Computed properties of InGaNAs (R3m)

This crystal was built from InGaPAs (R3m; itself made from Ga2PAs by substitution) by replacing P by N.

How was it computed?
The geometry is from PBE (420 eV cutoff) under symmetry constraints. Values from the machine-learned potential SevenNet-l3i5 and r2SCAN follow a separate relaxation.

Computing times, on virtual CPUs of a shared Intel Xeon (Granite Rapids) server
Method | k-points | One run
PBE | 10×10×10 | 47 s on 1 CPU
r2SCAN | 10×10×10 | 80 s on 1 CPU
HSE06 | 6×6×6 | 3.1 min on 1 CPU
SevenNet-l3i5 | n/a | under 1 s on 1 CPU
One run is the wall time to compute the 4-atom cell from scratch, at fixed geometry with those k-points, plus any analysis of its bands, orbitals and charges, which differs between methods.

The density of states is a broadened average over interpolated bands, and can be 20% or more from the value at the Fermi level itself.

Where are the atoms?
The crystal is trigonal, R3m (No. 160, hexagonal axes), with a = 3.809 Å, c = 18.762 Å. Its sites are N 3a (0, 0, 0.6195); Ga 3a (0, 0, 0.5149); As 3a (0, 0, 0.1289); In 3a (0, 0, 0.9866).

What is known of its stability?
At 0 K, PBE finds no imaginary vibration at the zone centre.

What does the calculation predict?
Property | PBE | SevenNet-l3i5 | r2SCAN
Formation energy (eV/atom) | −0.055 | −0.075 | −0.213
Volume per atom (Å³) | 19.65 | 19.55 | 18.95
Bulk modulus (GPa) | n/a | 73 | n/a
Density of states at E_F (states/eV per atom) | 0.12 | n/a | 0.08
Highest phonon at Γ (cm⁻¹) | 522 | 417 | n/a

It has no band gap in PBE.